Relaxed structures: NbVW2

The V and Nb atoms of NbVW2 were arranged in different patterns on the sites that they share. All patterns used one cell of 16 atoms with 8 of these sites, and the atoms and the lattice relaxed.

NbVW2 (P2/m), P2/m order with 50% unlike pairs, relaxed in PBE:
{"group": "P2/m", "cell": {"a": 2.752, "b": 4.466, "c": 5.249, "beta": 99.73}, "sites": [["Nb", "1g", 0.5, 0, 0.5], ["V", "1a", 0, 0, 0], ["W", "2n", 0.2485, 0.5, 0.7556]]}

NbVW2 (P2/m), P2/m order with 75% unlike pairs, relaxed in PBE:
{"group": "P2/m", "cell": {"a": 5.249, "b": 4.485, "c": 5.485, "beta": 99.91}, "sites": [["Nb", "2m", 0.2529, 0, 0.63], ["V", "2m", 0.2464, 0, 0.1225], ["W", "1e", 0.5, 0.5, 0], ["W", "1h", 0.5, 0.5, 0.5], ["W", "2n", 0.0037, 0.5, 0.246]]}
